Relaxed structures: W2Mo2S5Se3

Sheets with different numbers of (100) layers were taken from layered W2Mo2S5Se3, stacked as in the bulk. Indices refer to the conventional cell of the ordered crystal (Cm). Each sheet stands free in vacuum, and its atoms and in-plane lattice relaxed.

W2Mo2S5Se3 (Cm), relaxed in r2SCAN+D3(BJ) (VASP):
{"group": "Cm", "cell": {"a": 12.745, "b": 3.221, "c": 11.152, "beta": 98.3}, "sites": [["Mo", "2a", 0.4942, 0, 0.7466], ["Mo", "2a", 0.4973, 0, 0.2495], ["S", "2a", 0.1163, 0, 0.6858], ["S", "2a", 0.3706, 0.5, 0.6456], ["S", "2a", 0.3748, 0, 0.396], ["S", "2a", 0.3753, 0, 0.8963], ["S", "2a", 0.3763, 0.5, 0.1458], ["Se", "2a", 0.1299, 0.5, 0.4416], ["Se", "2a", 0.1306, 0.5, 0.9346], ["Se", "2a", 0.1318, 0, 0.1882], ["W", "2a", 0.4942, 0.5, 0.5021], ["W", "2a", 0.4966, 0.5, 0.9991]]}

W2Mo2S5Se3 (Cm), relaxed in rev-vdW-DF2 (Quantum ESPRESSO):
{"group": "Cm", "cell": {"a": 12.762, "b": 3.223, "c": 11.155, "beta": 98.3}, "sites": [["Mo", "2a", 0.4941, 0, 0.7467], ["Mo", "2a", 0.4972, 0, 0.2496], ["S", "2a", 0.1172, 0, 0.6862], ["S", "2a", 0.3696, 0.5, 0.6457], ["S", "2a", 0.3736, 0, 0.3955], ["S", "2a", 0.3741, 0, 0.896], ["S", "2a", 0.3753, 0.5, 0.1459], ["Se", "2a", 0.1311, 0.5, 0.4417], ["Se", "2a", 0.1319, 0.5, 0.9346], ["Se", "2a", 0.1329, 0, 0.1885], ["W", "2a", 0.4941, 0.5, 0.5019], ["W", "2a", 0.4966, 0.5, 0.999]]}

A sheet of W2Mo2S5Se3 (Cm), 1 layer, relaxed in r2SCAN+D3(BJ) (VASP):
12
Lattice="11.152 0 0 0 3.2217 0 0 0 16.3293" pbc="T T F"
S 4.641 1.611 6.509
S 1.838 0 6.571
S 7.432 0 6.564
S 10.215 1.611 6.592
Mo 3.735 0 8.068
Mo 9.284 0 8.123
W 0.922 1.611 8.108
W 6.467 1.611 8.072
S 4.638 1.611 9.605
Se 1.895 0 9.797
Se 7.382 0 9.791
Se 10.217 1.611 9.821

A sheet of W2Mo2S5Se3 (Cm), 1 layer, relaxed in rev-vdW-DF2 (Quantum ESPRESSO):
12
Lattice="11.1358 0 0 0 3.2175 0 0 0 16.3293" pbc="T T F"
S 7.425 0 6.548
S 4.632 1.609 6.496
S 1.837 0 6.555
S 10.197 1.609 6.579
Mo 3.728 0 8.067
Mo 9.269 0 8.122
W 0.922 1.609 8.108
W 6.46 1.609 8.07
S 4.629 1.609 9.619
Se 1.894 0 9.814
Se 7.373 0 9.807
Se 10.2 1.609 9.836

A sheet of W2Mo2S5Se3 (Cm), 2 layers, relaxed in r2SCAN+D3(BJ) (VASP):
24
Lattice="11.1509 0 0 0 3.2213 0 0 0 22.6332" pbc="T T F"
S 1.845 0 6.545
S 7.429 0 6.54
S 4.642 1.611 6.49
S 10.217 1.611 6.56
Mo 3.738 0 8.049
Mo 9.286 0 8.091
W 0.925 1.611 8.079
W 6.468 1.611 8.05
S 4.64 1.611 9.589
Se 1.892 0 9.768
Se 7.389 0 9.763
Se 10.218 1.611 9.786
S 5.554 0 12.838
S 11.134 0 12.923
S 2.759 1.611 12.903
S 8.348 1.611 12.896
W 1.841 0 14.439
W 7.382 0 14.4
Mo 4.653 1.611 14.399
Mo 10.201 1.611 14.452
S 5.556 0 15.936
Se 11.134 0 16.15
Se 2.813 1.611 16.127
Se 8.299 1.611 16.118

A sheet of W2Mo2S5Se3 (Cm), 2 layers, relaxed in rev-vdW-DF2 (Quantum ESPRESSO):
24
Lattice="11.145 0 0 0 3.22 0 0 0 22.6332" pbc="T T F"
S 1.846 0 6.527
S 7.428 0 6.522
S 4.636 1.61 6.476
S 10.209 1.61 6.545
Mo 3.733 0 8.047
W 6.465 1.61 8.047
Mo 9.279 0 8.088
W 0.925 1.61 8.076
S 4.635 1.61 9.602
Se 1.892 0 9.785
Se 7.386 0 9.779
Se 10.211 1.61 9.801
S 5.549 0 12.824
S 11.126 0 12.91
S 2.761 1.61 12.887
S 8.347 1.61 12.88
W 1.842 0 14.44
W 7.38 0 14.401
Mo 4.65 1.61 14.401
Mo 10.195 1.61 14.453
S 5.551 0 15.951
Se 2.814 1.61 16.146
Se 8.296 1.61 16.136
Se 11.126 0 16.166
